Relaxed structures: Ni2AsI

The outermost plane of I on both faces of a (11-20) film of Ni2AsI was replaced by Cl or Br. The film has 16 atoms in its cell. They relaxed, at the in-plane lattice that an earlier step gave it.

A (11-20) film of Ni2AsI, about 8 Å thick (on the ordered crystal's own axes), relaxed in PBE (VASP):
16
Lattice="6.0382 0 0 0 6.4662 0 0 0 18.6109" pbc="T T F"
I 0 3.559 6.152
As 3.019 0.746 6.61
Ni 1.766 5.336 7.08
Ni 4.272 5.336 7.08
Ni 1.809 2.141 8.138
Ni 4.229 2.141 8.138
I 0 0.232 8.378
As 3.019 4.22 8.651
As 3.019 0.987 9.96
I 0 3.465 10.233
Ni 1.809 5.374 10.473
Ni 4.229 5.374 10.473
Ni 1.766 2.103 11.531
Ni 4.272 2.103 11.531
As 3.019 3.979 12.001
I 0 0.326 12.459

A (11-20) film of Ni2AsI, about 8 Å thick (on the ordered crystal's own axes), with Cl for the outermost I, relaxed in PBE (VASP):
16
Lattice="6.0382 0 0 0 6.4662 0 0 0 19.3342" pbc="T T F"
Cl 0 4.572 6.012
As 3.019 0.779 7.181
Ni 1.785 5.289 7.173
Ni 4.253 5.289 7.173
As 3.019 3.995 8.638
I 0 0.04 8.844
Ni 1.822 1.873 8.924
Ni 4.216 1.873 8.924
Ni 1.822 5.106 10.41
Ni 4.216 5.106 10.41
I 0 3.274 10.49
As 3.019 0.762 10.696
Ni 1.785 2.056 12.161
Ni 4.253 2.056 12.161
As 3.019 4.012 12.153
Cl 0 1.339 13.322

A (11-20) film of Ni2AsI, about 8 Å thick (on the ordered crystal's own axes), with Br for the outermost I, relaxed in PBE (VASP):
16
Lattice="6.0382 0 0 0 6.4662 0 0 0 19.3342" pbc="T T F"
Br 0 4.518 5.842
As 3.019 0.795 7.193
Ni 1.774 5.313 7.221
Ni 4.264 5.313 7.221
As 3.019 3.986 8.637
I 0 0.034 8.835
Ni 1.821 1.875 8.942
Ni 4.217 1.875 8.942
Ni 1.821 5.108 10.392
Ni 4.217 5.108 10.392
I 0 3.267 10.499
As 3.019 0.753 10.697
Ni 1.774 2.08 12.114
Ni 4.264 2.08 12.114
As 3.019 4.028 12.141
Br 0 1.285 13.492
